Relaxed structures: WRhPt3Ni

Films of WRhPt3Ni were cut with (010) or (110) faces. Each has the bulk's composition, and bare surfaces. Indices refer to the conventional cell of the ordered crystal (Cmcm). The in-plane lattice was held at the bulk's, and all atoms relaxed.

WRhPt3Ni (Cmcm), relaxed in PBEsol:
{"group": "Cmcm", "cell": {"a": 2.738, "b": 14.03, "c": 8.826}, "sites": [["Ni", "4c", 0, 0.2198, 0.75], ["Pt", "4c", 0, 0.1171, 0.25], ["Pt", "8f", 0, 0.3343, 0.0085], ["Rh", "4c", 0, 0.4458, 0.25], ["W", "4a", 0, 0, 0]]}

The (010) surface of WRhPt3Ni (Cmcm), 14.0 Å film, relaxed in r2SCAN:
24
Lattice="8.871 0 0 0 2.7502 0 0 0 26.1825" pbc="T T F"
Ni 6.653 1.375 6.792
Pt 4.507 0 7.234
Pt 8.799 0 7.234
Pt 2.218 1.375 7.9
Rh 6.653 0 8.879
W 0.026 1.375 9.556
W 4.41 1.375 9.556
Rh 2.218 0 10.331
Pt 6.653 1.375 11.261
Pt 0.08 0 11.893
Pt 4.355 0 11.893
Ni 2.218 1.375 12.659
Ni 6.653 0 13.524
Pt 4.516 1.375 14.289
Pt 8.791 1.375 14.289
Pt 2.218 0 14.922
Rh 6.653 1.375 15.852
W 4.461 0 16.626
W 8.845 0 16.626
Rh 2.218 1.375 17.304
Pt 6.653 0 18.283
Pt 0.072 1.375 18.948
Pt 4.364 1.375 18.948
Ni 2.218 0 19.391

The (010) surface of WRhPt3Ni (Cmcm), 14.0 Å film, relaxed in PBEsol:
24
Lattice="8.8255 0 0 0 2.7376 0 0 0 26.1825" pbc="T T F"
Ni 6.619 1.369 6.807
Pt 4.479 0 7.261
Pt 8.76 0 7.261
Pt 2.206 1.369 7.927
Rh 6.619 0 8.889
W 0.024 1.369 9.573
W 4.389 1.369 9.573
Rh 2.206 0 10.347
Pt 6.619 1.369 11.257
Pt 0.076 0 11.902
Pt 4.337 0 11.902
Ni 2.206 1.369 12.666
Ni 6.619 0 13.516
Pt 4.488 1.369 14.281
Pt 8.75 1.369 14.281
Pt 2.206 0 14.926
Rh 6.619 1.369 15.835
W 4.437 0 16.609
W 8.802 0 16.609
Rh 2.206 1.369 17.293
Pt 6.619 0 18.255
Pt 0.066 1.369 18.922
Pt 4.347 1.369 18.922
Ni 2.206 0 19.376

The (110) surface of WRhPt3Ni (Cmcm), 8.1 Å film, spin-polarized, relaxed in r2SCAN:
36
Lattice="8.871 0 0 0 7.1787 0 0 0 20.77" pbc="T T F"
Rh 2.218 6.722 6.559
Pt 0.021 5.191 6.879
Pt 4.415 5.191 6.879
Pt 2.218 2.076 7.292
Ni 6.653 3.874 7.463
W 0.117 0.486 7.808
W 4.319 0.486 7.808
Pt 6.653 6.423 7.773
Ni 2.218 4.585 8.185
Pt 4.453 3.034 8.482
Pt 8.853 3.034 8.482
Rh 6.653 1.627 8.879
Rh 2.218 7.138 9.214
Pt 0.011 5.657 9.497
Pt 4.425 5.657 9.497
Ni 6.653 4.145 9.836
Pt 2.218 2.633 10.079
W 0 1.053 10.385
W 4.435 1.053 10.385
Pt 6.653 6.652 10.691
Ni 2.218 5.141 10.934
Pt 4.446 3.628 11.273
Pt 8.86 3.628 11.273
Rh 6.653 2.148 11.556
Rh 2.218 0.48 11.891
Pt 0.018 6.251 12.288
Pt 4.418 6.251 12.288
Ni 6.653 4.7 12.585
W 4.552 1.621 12.963
W 8.754 1.621 12.963
Pt 2.218 2.862 12.997
Ni 2.218 5.412 13.307
Pt 6.653 0.031 13.478
Pt 4.456 4.095 13.891
Pt 8.85 4.095 13.891
Rh 6.653 2.564 14.211

The (110) surface of WRhPt3Ni (Cmcm), 8.1 Å film, spin-polarized, relaxed in PBEsol:
36
Lattice="8.8255 0 0 0 7.1471 0 0 0 20.77" pbc="T T F"
Rh 2.206 6.684 6.594
Pt 0.022 5.168 6.904
Pt 4.391 5.168 6.904
Pt 2.206 2.068 7.334
Ni 6.619 3.827 7.474
W 0.103 0.482 7.81
W 4.31 0.482 7.81
Pt 6.619 6.323 7.855
Ni 2.206 4.567 8.247
Pt 4.433 3.027 8.502
Pt 8.806 3.027 8.502
Rh 6.619 1.61 8.868
Rh 2.206 7.118 9.222
Pt 0.022 5.639 9.514
Pt 4.39 5.639 9.514
Ni 6.619 4.124 9.855
Pt 2.206 2.62 10.084
W 0 1.049 10.385
W 4.413 1.049 10.385
Pt 6.619 6.624 10.686
Ni 2.206 5.121 10.915
Pt 4.435 3.606 11.256
Pt 8.803 3.606 11.256
Rh 6.619 2.126 11.548
Rh 2.206 0.487 11.902
Pt 0.02 6.217 12.268
Pt 4.393 6.217 12.268
Ni 6.619 4.677 12.523
Pt 2.206 2.922 12.915
W 4.516 1.616 12.96
W 8.723 1.616 12.96
Ni 2.206 5.418 13.296
Pt 6.619 0.03 13.436
Pt 4.435 4.077 13.866
Pt 8.804 4.077 13.866
Rh 6.619 2.561 14.176
